Relaxed structures: CsCdBr3

In CsCdBr3, a fraction x of the Br atoms was replaced by I. Every composition used one cell of 10 atoms with 6 of these sites, and the atoms and the lattice relaxed.

CsCdIBr2 (P4/mmm), relaxed in PBEsol (VASP):
{"group": "P4/mmm", "cell": {"a": 5.522, "c": 5.841}, "sites": [["Br", "2e", 0, 0.5, 0.5], ["Cd", "1d", 0.5, 0.5, 0.5], ["Cs", "1a", 0, 0, 0], ["I", "1c", 0.5, 0.5, 0]]}

CsCdIBr2 (P4/mmm), relaxed in LDA (CP2K):
{"group": "P4/mmm", "cell": {"a": 5.466, "c": 5.786}, "sites": [["Br", "2e", 0, 0.5, 0.5], ["Cd", "1d", 0.5, 0.5, 0.5], ["Cs", "1a", 0, 0, 0], ["I", "1c", 0.5, 0.5, 0]]}

CsCdI2Br (P4/mmm), relaxed in r2SCAN (VASP):
{"group": "P4/mmm", "cell": {"a": 5.983, "c": 5.565}, "sites": [["Br", "1c", 0.5, 0.5, 0], ["Cd", "1d", 0.5, 0.5, 0.5], ["Cs", "1a", 0, 0, 0], ["I", "2e", 0, 0.5, 0.5]]}

CsCdI2Br (P4/mmm), relaxed in PBEsol (VASP):
{"group": "P4/mmm", "cell": {"a": 5.891, "c": 5.512}, "sites": [["Br", "1c", 0.5, 0.5, 0], ["Cd", "1d", 0.5, 0.5, 0.5], ["Cs", "1a", 0, 0, 0], ["I", "2e", 0, 0.5, 0.5]]}

CsCdI2Br (P4/mmm), relaxed in LDA (CP2K):
{"group": "P4/mmm", "cell": {"a": 5.838, "c": 5.458}, "sites": [["Br", "1c", 0.5, 0.5, 0], ["Cd", "1d", 0.5, 0.5, 0.5], ["Cs", "1a", 0, 0, 0], ["I", "2e", 0, 0.5, 0.5]]}

Cs2Cd2I5Br (I4/mmm), unstable to distortion according to a learned potential, relaxed in PBEsol (VASP):
{"group": "I4/mmm", "cell": {"a": 8.337, "c": 11.402}, "sites": [["Br", "2a", 0, 0, 0], ["Cd", "4e", 0, 0, 0.2421], ["Cs", "4c", 0, 0.5, 0], ["I", "2b", 0, 0, 0.5], ["I", "8f", 0.25, 0.25, 0.25]]}

Cs2Cd2I5Br (I4/mmm), unstable to distortion according to a learned potential, relaxed in LDA (CP2K):
{"group": "I4/mmm", "cell": {"a": 8.264, "c": 11.299}, "sites": [["Br", "2a", 0, 0, 0], ["Cd", "4e", 0, 0, 0.2419], ["Cs", "4c", 0, 0.5, 0], ["I", "2b", 0, 0, 0.5], ["I", "8f", 0.25, 0.25, 0.25]]}

CsCdI3 (Pm-3m), relaxed in LDA (CP2K):
{"group": "Pm-3m", "cell": {"a": 5.846}, "sites": [["Cd", "1b", 0.5, 0.5, 0.5], ["Cs", "1a", 0, 0, 0], ["I", "3c", 0, 0.5, 0.5]]}
